Relaxed structures: BaH2

Films of BaH2 with (010) faces were cut to different thicknesses. Each has the bulk's composition, and bare surfaces. The in-plane lattice was held at the bulk's, and all atoms relaxed.

The (010) surface of BaH2 (Pnma), 4.1 Å film, relaxed in PBEsol (VASP):
12
Lattice="7.7575 0 0 0 6.6943 0 0 0 15.0558" pbc="T T F"
H 6.917 2.326 6.191
H 4.72 5.674 6.191
Ba 4.399 1.584 6.689
Ba 7.237 4.931 6.689
H 2.22 3.204 6.913
H 1.658 6.551 6.913
H 6.099 0.143 8.143
H 5.537 3.49 8.143
Ba 0.521 1.763 8.367
Ba 3.358 5.111 8.367
H 3.038 1.021 8.865
H 0.841 4.368 8.865

The (010) surface of BaH2 (Pnma), 6.2 Å film, relaxed in PBEsol (VASP):
18
Lattice="7.7575 0 0 0 6.6943 0 0 0 17.1116" pbc="T T F"
H 6.872 2.394 6.198
H 4.764 5.741 6.198
Ba 4.412 1.628 6.506
Ba 7.224 4.975 6.506
H 2.312 3.177 6.883
H 1.567 6.524 6.883
H 3.29 1.028 8.556
Ba 0.712 1.756 8.556
H 5.438 3.331 8.556
H 0.589 4.375 8.556
Ba 3.166 5.103 8.556
H 6.198 6.678 8.556
H 2.312 3.177 10.228
H 1.567 6.524 10.228
Ba 4.412 1.628 10.606
Ba 7.224 4.975 10.606
H 6.872 2.394 10.914
H 4.764 5.741 10.914

The (010) surface of BaH2 (Pnma), 8.2 Å film, relaxed in PBEsol (VASP):
24
Lattice="7.7575 0 0 0 6.6943 0 0 0 19.1674" pbc="T T F"
H 6.932 2.372 6.217
H 4.704 5.719 6.217
Ba 4.485 1.603 6.554
Ba 7.151 4.95 6.554
H 2.371 3.115 6.843
H 1.508 6.462 6.843
H 6.199 0.092 8.441
Ba 0.751 1.742 8.447
H 5.437 3.439 8.441
Ba 3.128 5.089 8.447
H 3.268 1.026 8.606
H 0.611 4.373 8.606
H 7.147 2.322 10.562
H 4.49 5.669 10.562
Ba 4.63 1.605 10.72
H 2.32 3.255 10.727
Ba 7.007 4.952 10.72
H 1.558 6.602 10.727
H 6.249 0.232 12.325
H 5.387 3.579 12.325
Ba 0.606 1.744 12.613
Ba 3.272 5.091 12.613
H 3.053 0.975 12.95
H 0.826 4.322 12.95

The (010) surface of BaH2 (Pnma), 10.3 Å film, relaxed in PBEsol (VASP):
30
Lattice="7.7575 0 0 0 6.6943 0 0 0 21.2232" pbc="T T F"
H 6.936 2.382 6.209
H 4.701 5.73 6.209
Ba 4.49 1.613 6.533
Ba 7.147 4.96 6.533
H 2.389 3.117 6.861
H 1.49 6.464 6.861
H 6.185 0.129 8.437
H 5.451 3.476 8.437
Ba 0.78 1.748 8.483
Ba 3.099 5.096 8.483
H 3.293 1.017 8.586
H 0.585 4.364 8.586
Ba 4.704 1.614 10.612
H 7.154 2.361 10.612
H 2.468 3.218 10.612
Ba 6.932 4.961 10.612
H 4.483 5.708 10.612
H 1.411 6.565 10.612
H 3.293 1.017 12.637
H 0.585 4.364 12.637
Ba 0.78 1.748 12.74
Ba 3.099 5.096 12.74
H 6.185 0.129 12.786
H 5.451 3.476 12.786
H 2.389 3.117 14.363
H 1.49 6.464 14.363
Ba 4.49 1.613 14.691
Ba 7.147 4.96 14.691
H 6.936 2.382 15.015
H 4.701 5.73 15.015
